Relaxed structures: ZnS

In ZnS, one S atom in 16 (site 2 of 2) was replaced by P, As or Se. All runs used one cell of 32 atoms, in which the atoms and the lattice relaxed.

P substituting for S (site 2 of 2) in ZnS (P63mc), 1 in 16, spin-polarized, relaxed in PBEsol (VASP):
{"group": "P3m1", "cell": {"a": 7.554, "c": 12.476}, "sites": [["P", "1a", 0, 0, 0.6845], ["S", "1a", 0, 0, 0.1863], ["S", "1b", "1/3", "2/3", 0.9369], ["S", "1c", "2/3", "1/3", 0.4375], ["S", "3d", 0.167, 0.3339, 0.4355], ["S", "3d", 0.335, 0.1675, 0.9383], ["S", "3d", 0.5001, 0.0003, 0.1869], ["S", "3d", 0.5004, 0.0008, 0.6868], ["Zn", "1a", 0, 0, 0.0002], ["Zn", "1a", 0, 0, 0.5021], ["Zn", "1b", "1/3", "2/3", 0.7499], ["Zn", "1c", "2/3", "1/3", 0.2508], ["Zn", "3d", 0.0007, 0.5003, 0.0015], ["Zn", "3d", 0.0012, 0.5006, 0.4998], ["Zn", "3d", 0.1668, 0.3337, 0.2499], ["Zn", "3d", 0.3294, 0.1647, 0.7521]]}

As substituting for S (site 2 of 2) in ZnS (P63mc), 1 in 16, spin-polarized, relaxed in PBEsol (VASP):
{"group": "P3m1", "cell": {"a": 7.571, "c": 12.515}, "sites": [["As", "1a", 0, 0, 0.683], ["S", "1a", 0, 0, 0.1861], ["S", "1b", "1/3", "2/3", 0.9376], ["S", "1c", "2/3", "1/3", 0.4375], ["S", "3d", 0.0002, 0.5001, 0.6866], ["S", "3d", 0.168, 0.336, 0.4341], ["S", "3d", 0.3358, 0.1679, 0.9398], ["S", "3d", 0.5003, 0.0006, 0.1871], ["Zn", "1a", 0, 0, 0.4947], ["Zn", "1a", 0, 0, 0], ["Zn", "1b", "1/3", "2/3", 0.7512], ["Zn", "1c", "2/3", "1/3", 0.251], ["Zn", "3d", 0.0009, 0.5004, 0.4993], ["Zn", "3d", 0.0009, 0.5005, 0.0024], ["Zn", "3d", 0.1671, 0.3341, 0.249], ["Zn", "3d", 0.3389, 0.1694, 0.7547]]}

Se substituting for S (site 2 of 2) in ZnS (P63mc), 1 in 16, relaxed in PBEsol (VASP):
{"group": "P3m1", "cell": {"a": 7.597, "c": 12.434}, "sites": [["S", "1a", 0, 0, 0.1868], ["S", "1b", "1/3", "2/3", 0.9384], ["S", "1c", "2/3", "1/3", 0.4378], ["S", "3d", 0.0009, 0.5005, 0.6872], ["S", "3d", 0.1679, 0.3357, 0.4359], ["S", "3d", 0.3347, 0.1673, 0.9392], ["S", "3d", 0.5002, 0.0005, 0.1875], ["Se", "1a", 0, 0, 0.686], ["Zn", "1a", 0, 0, 0.4919], ["Zn", "1a", 0, 0, 0.9994], ["Zn", "1b", "1/3", "2/3", 0.7512], ["Zn", "1c", "2/3", "1/3", 0.2504], ["Zn", "3d", 0.0002, 0.5001, 0.0012], ["Zn", "3d", 0.1669, 0.3339, 0.249], ["Zn", "3d", 0.343, 0.1715, 0.7526], ["Zn", "3d", 0.5001, 0.0003, 0.5001]]}
